Relaxed structures: MgB2

The amount of Nb in MgB2 was varied, by putting it in place of one Mg atom in cells of 24 and 12 atoms. In each cell the atoms and the lattice relaxed.

MgB2 (P6/mmm), relaxed in PBEsol+SOC (our DFT code):
{"group": "P6/mmm", "cell": {"a": 3.065, "c": 3.494}, "sites": [["B", "2d", "1/3", "2/3", 0.5], ["Mg", "1a", 0, 0, 0]]}

MgB2 (P6/mmm), relaxed in optPBE-vdW (VASP):
{"group": "P6/mmm", "cell": {"a": 3.081, "c": 3.515}, "sites": [["B", "2d", "1/3", "2/3", 0.5], ["Mg", "1a", 0, 0, 0]]}

MgB2 (P6/mmm), relaxed in r2SCAN+D3(BJ)-ATM (our DFT code):
{"group": "P6/mmm", "cell": {"a": 3.062, "c": 3.489}, "sites": [["B", "2d", "1/3", "2/3", 0.5], ["Mg", "1a", 0, 0, 0]]}

Nb substituting for Mg in MgB2 (P6/mmm), 12.5% Nb, relaxed in r2SCAN (our DFT code):
{"group": "P6/mmm", "cell": {"a": 6.136, "c": 6.965}, "sites": [["B", "4h", "1/3", "2/3", 0.2476], ["B", "12o", 0.1673, 0.3346, 0.2459], ["Mg", "1b", 0, 0, 0.5], ["Mg", "3f", 0, 0.5, 0], ["Mg", "3g", 0, 0.5, 0.5], ["Nb", "1a", 0, 0, 0]]}

Nb substituting for Mg in MgB2 (P6/mmm), 12.5% Nb, relaxed in PBEsol (ABINIT):
{"group": "P6/mmm", "cell": {"a": 6.127, "c": 6.935}, "sites": [["B", "4h", "1/3", "2/3", 0.2476], ["B", "12o", 0.1671, 0.3341, 0.2453], ["Mg", "1b", 0, 0, 0.5], ["Mg", "3f", 0, 0.5, 0], ["Mg", "3g", 0, 0.5, 0.5], ["Nb", "1a", 0, 0, 0]]}

Nb substituting for Mg in MgB2 (P6/mmm), 12.5% Nb, relaxed in PBEsol+SOC (our DFT code):
{"group": "P6/mmm", "cell": {"a": 6.125, "c": 6.93}, "sites": [["B", "4h", "1/3", "2/3", 0.2474], ["B", "12o", 0.167, 0.3341, 0.2452], ["Mg", "1b", 0, 0, 0.5], ["Mg", "3f", 0, 0.5, 0], ["Mg", "3g", 0, 0.5, 0.5], ["Nb", "1a", 0, 0, 0]]}

Nb substituting for Mg in MgB2 (P6/mmm), 12.5% Nb, relaxed in optPBE-vdW (VASP):
{"group": "P6/mmm", "cell": {"a": 6.155, "c": 6.993}, "sites": [["B", "4h", "1/3", "2/3", 0.2477], ["B", "12o", 0.1673, 0.3346, 0.2465], ["Mg", "1b", 0, 0, 0.5], ["Mg", "3f", 0, 0.5, 0], ["Mg", "3g", 0, 0.5, 0.5], ["Nb", "1a", 0, 0, 0]]}

Nb substituting for Mg in MgB2 (P6/mmm), 12.5% Nb, relaxed in r2SCAN+D3(BJ)-ATM (our DFT code):
{"group": "P6/mmm", "cell": {"a": 6.12, "c": 6.935}, "sites": [["B", "4h", "1/3", "2/3", 0.2478], ["B", "12o", 0.1673, 0.3346, 0.246], ["Mg", "1b", 0, 0, 0.5], ["Mg", "3f", 0, 0.5, 0], ["Mg", "3g", 0, 0.5, 0.5], ["Nb", "1a", 0, 0, 0]]}

Nb substituting for Mg in MgB2 (P6/mmm), 12.5% Nb, relaxed in HSE06 (our DFT code):
{"group": "P6/mmm", "cell": {"a": 6.135, "c": 6.929}, "sites": [["B", "4h", "1/3", "2/3", 0.2459], ["B", "12o", 0.1671, 0.3343, 0.2452], ["Mg", "1b", 0, 0, 0.5], ["Mg", "3f", 0, 0.5, 0], ["Mg", "3g", 0, 0.5, 0.5], ["Nb", "1a", 0, 0, 0]]}

Nb substituting for Mg in MgB2 (P6/mmm), 25% Nb, relaxed in r2SCAN (our DFT code):
{"group": "Fmmm", "cell": {"a": 6.136, "b": 6.919, "c": 10.609}, "sites": [["B", "16j", 0.25, 0.25, 0.0833], ["B", "16m", 0, 0.2457, 0.1666], ["Mg", "4b", 0, 0, 0.5], ["Mg", "8d", 0.25, 0, 0.25], ["Nb", "4a", 0, 0, 0]]}

Nb substituting for Mg in MgB2 (P6/mmm), 25% Nb, relaxed in PBEsol (ABINIT):
{"group": "Fmmm", "cell": {"a": 6.122, "b": 6.884, "c": 10.59}, "sites": [["B", "16j", 0.25, 0.25, 0.0831], ["B", "16m", 0, 0.2452, 0.1666], ["Mg", "4b", 0, 0, 0.5], ["Mg", "8d", 0.25, 0, 0.25], ["Nb", "4a", 0, 0, 0]]}

Nb substituting for Mg in MgB2 (P6/mmm), 25% Nb, relaxed in PBEsol+SOC (our DFT code):
{"group": "Fmmm", "cell": {"a": 6.12, "b": 6.881, "c": 10.583}, "sites": [["B", "16j", 0.25, 0.25, 0.0832], ["B", "16m", 0, 0.2452, 0.1665], ["Mg", "4b", 0, 0, 0.5], ["Mg", "8d", 0.25, 0, 0.25], ["Nb", "4a", 0, 0, 0]]}

Nb substituting for Mg in MgB2 (P6/mmm), 25% Nb, relaxed in optPBE-vdW (VASP):
{"group": "Fmmm", "cell": {"a": 6.153, "b": 6.959, "c": 10.64}, "sites": [["B", "16j", 0.25, 0.25, 0.0834], ["B", "16m", 0, 0.2464, 0.1667], ["Mg", "4b", 0, 0, 0.5], ["Mg", "8d", 0.25, 0, 0.25], ["Nb", "4a", 0, 0, 0]]}

Nb substituting for Mg in MgB2 (P6/mmm), 25% Nb, relaxed in r2SCAN+D3(BJ)-ATM (our DFT code):
{"group": "Fmmm", "cell": {"a": 6.122, "b": 6.893, "c": 10.582}, "sites": [["B", "16j", 0.25, 0.25, 0.0834], ["B", "16m", 0, 0.2458, 0.1666], ["Mg", "4b", 0, 0, 0.5], ["Mg", "8d", 0.25, 0, 0.25], ["Nb", "4a", 0, 0, 0]]}

Nb substituting for Mg in MgB2 (P6/mmm), 25% Nb, relaxed in HSE06 (our DFT code):
{"group": "Fmmm", "cell": {"a": 6.126, "b": 6.895, "c": 10.587}, "sites": [["B", "16j", 0.25, 0.25, 0.0831], ["B", "16m", 0, 0.2455, 0.1664], ["Mg", "4b", 0, 0, 0.5], ["Mg", "8d", 0.25, 0, 0.25], ["Nb", "4a", 0, 0, 0]]}
